Relaxed structures: Ni4B3

Biaxial strain was applied to Ni4B3 in the (100) plane. Positive strain is tensile. The atoms and the rest of the lattice relaxed, so that the only stress is the imposed one.

Ni4B3 (C2/c), -3% biaxial strain in the (100) plane, relaxed in PBE (VASP):
{"group": "C2/c", "cell": {"a": 6.548, "b": 4.747, "c": 7.612, "beta": 102.77}, "sites": [["B", "4e", 0, 0.0652, 0.75], ["B", "8f", 0.2319, 0.0778, 0.9422], ["Ni", "8f", 0.041, 0.2473, 0.4794], ["Ni", "8f", 0.1994, 0.4286, 0.7853]]}

Ni4B3 (C2/c), -1.5% biaxial strain in the (100) plane, relaxed in PBE (VASP):
{"group": "C2/c", "cell": {"a": 6.459, "b": 4.821, "c": 7.729, "beta": 102.56}, "sites": [["B", "4e", 0, 0.0696, 0.75], ["B", "8f", 0.2328, 0.0784, 0.9415], ["Ni", "8f", 0.0432, 0.2474, 0.4845], ["Ni", "8f", 0.2024, 0.4283, 0.7872]]}

Ni4B3 (C2/c), +1.5% biaxial strain in the (100) plane, relaxed in PBE (VASP):
{"group": "C2/c", "cell": {"a": 6.302, "b": 4.967, "c": 7.965, "beta": 101.86}, "sites": [["B", "4e", 0, 0.0897, 0.75], ["B", "8f", 0.234, 0.077, 0.9386], ["Ni", "8f", 0.0466, 0.2489, 0.4994], ["Ni", "8f", 0.2097, 0.4299, 0.7926]]}

Ni4B3 (C2/c), +3% biaxial strain in the (100) plane, relaxed in PBE (VASP):
{"group": "C2/c", "cell": {"a": 6.236, "b": 5.041, "c": 8.082, "beta": 101.83}, "sites": [["B", "4e", 0, 0.0979, 0.75], ["B", "8f", 0.2341, 0.0756, 0.9372], ["Ni", "8f", 0.0478, 0.2501, 0.5049], ["Ni", "8f", 0.2128, 0.4294, 0.7946]]}

Ni4B3 (C2/c), +3% biaxial strain in the (100) plane, other dimensions held, relaxed in PBE (VASP):
{"group": "C2/c", "cell": {"a": 6.386, "b": 5.041, "c": 8.082, "beta": 102.52}, "sites": [["B", "4e", 0, 0.0979, 0.75], ["B", "8f", 0.2331, 0.0765, 0.9378], ["Ni", "8f", 0.0469, 0.2498, 0.5038], ["Ni", "8f", 0.2129, 0.43, 0.794]]}
